Ir4Co2Ru3 (Immm)

This crystal was built from Ir4Co5 (I4/mmm) by replacing 60% of the Co by Ru in an ordered pattern.

We optimised the atoms and lattice with plane-wave PBEsol in our DFT code, keeping the symmetry. We then ran the hybrid HSE06 (our DFT code) on the result. For comparison we relaxed it with the machine-learned potential PET-OMat-S.

Computing times, on virtual CPUs of a shared AMD EPYC server
Method | k-points | One run
PBEsol (our DFT code) | 10×10×10 | 86 s on 4 CPUs
r2SCAN (Quantum ESPRESSO) | 10×10×10 | not given
HSE06 (our DFT code) | 10×10×10 | 92 s on 16 CPUs
PET-OMat-S | n/a | under 1 s on 1 CPU
PBEsol+DMFT (w2dynamics) | 10×10×10 | not given
One run is the wall time to compute the 9-atom cell from scratch, at fixed geometry with those k-points, plus any analysis of its bands, orbitals and charges, which differs between methods. DMFT's k-points and times are for primitive cells, which can have fewer atoms, and one run covers its bands and all the iterations of its loop.

The properties listed below are for a state with no moment on Co. HSE06 tends to make a metal's bands too wide and its moments too large, so a GGA is often nearer to measurement. The density of states is a broadened average over interpolated bands, and can be 20% or more from the value at the Fermi level itself.

The crystal is orthorhombic (Immm). Its primitive cell in extended XYZ format, in Å:
9
Lattice="-3.9425 3.9755 1.8633 3.9425 -3.9755 1.8633 3.9425 3.9755 -1.8633" pbc="T T T"
Ru 0 0 0
Ru 2.661 0 0
Ru 5.224 0 0
Co 0 2.648 0
Co 0 5.303 0
Ir 2.624 2.649 0
Ir 1.319 1.327 1.863
Ir 1.319 -1.327 1.863
Ir 2.624 5.302 0

Property | PBEsol | HSE06 | PET-OMat-S
Formation energy (eV/atom) | 0.018 | n/a | 0.031
Volume per atom (Å³) | 12.98 | n/a | 13.42
Bulk modulus (GPa) | n/a | n/a | 270
Density of states within 0.4 eV of E_F (states/eV per atom) | 1.05 | 0.64 | n/a

It has no band gap in PBEsol, and the states at the Fermi level are mainly Co d, Ir d and Ru d. It has none in HSE06 either. Dynamical mean-field theory (PBEsol+DMFT in w2dynamics; U = 7.3 eV and J = 0.88 eV on Co d; U = 4.7 eV and J = 0.62 eV on Ru d) describes the paramagnet at 600 K. Such results depend on U and J. The paramagnet is a Fermi liquid. It has a mass enhancement of 1.3 and no large unscreened d moment.

At 0 K, PET-OMat-S finds no imaginary vibration in a supercell of 72 atoms. Its PBEsol energy of mixing from Ir4Co5 and Ir4Ru5 in the I4/mmm structure is +10 meV/atom.